Monoclinic Ca4Ni3PtGa2 from first principles

This crystal was built from Ca2Ni2Ga (Immm) by replacing 25% of the Ni by Pt in an ordered pattern.

Method
Structure relaxed by r2SCAN in our DFT code. Relaxed separately: the hybrid HSE06 (our DFT code) and PBEsol (our DFT code).

Computing times, on virtual CPUs of a shared AMD EPYC server
Method | k-points | One run
r2SCAN (our DFT code) | 6×6×5 | 2.8 min on 1 CPU
PBEsol (our DFT code) | 6×6×5 | 1.8 min on 1 CPU
r2SCAN (our DFT code, second run) | 6×6×5 | 2.5 min on 8 CPUs
HSE06 (our DFT code) | 6×6×5 | 2.2 min on 8 CPUs
One run is the wall time to compute the 10-atom cell from scratch, at fixed geometry with those k-points, plus any analysis of its bands, orbitals and charges, which differs between methods.

The properties listed below are for a state with no moment on Ni. HSE06 tends to make a metal's bands too wide and its moments too large, so a GGA is often nearer to measurement. The density of states is a broadened average over interpolated bands, and can be 20% or more from the value at the Fermi level itself.

Structure
data_Ca4Ni3PtGa2
_symmetry_space_group_name_H-M 'Cm'
_symmetry_Int_Tables_number 8
_cell_length_a 6.787
_cell_length_b 8.907
_cell_length_c 6.793
_cell_angle_alpha 90
_cell_angle_beta 105.8
_cell_angle_gamma 90
loop_
_atom_site_label
_atom_site_fract_x
_atom_site_fract_y
_atom_site_fract_z
Ca1 0.0057 0.3056 0.0031
Ca2 0.4938 0.3066 0.4973
Pt1 0.1334 0 0.8676
Ni1 0.6174 0 0.3817
Ni2 0.3796 0 0.621
Ni3 0.8782 0 0.1214
Ga1 0.7428 0 0.7499
Ga2 0.2496 0 0.2577

Properties
Property | Method and value
Formation energy (eV/atom) | r2SCAN gives −0.513, HSE06 gives −0.507, PBEsol gives −0.498
Volume per atom (Å³) | r2SCAN gives 19.76, HSE06 gives 20.17, PBEsol gives 19.23
Bulk modulus (GPa) | PBEsol gives 71
Density of states within 0.4 eV of E_F (states/eV per atom) | r2SCAN gives 0.50, HSE06 gives 0.39, PBEsol gives 0.55
Shear modulus (GPa) | PBEsol gives 34

It has no band gap in r2SCAN, and the states at the Fermi level are mainly Ga p and Ni d. It has none in HSE06 either. PBEsol in the program GPAW has no result, as it didn't converge within the allowed steps.

Stability
At 0 K, r2SCAN finds no imaginary vibration at the zone centre. Its r2SCAN energy of mixing from Ca2Ni2Ga and Ca2Pt2Ga in the Immm structure is −7 meV/atom.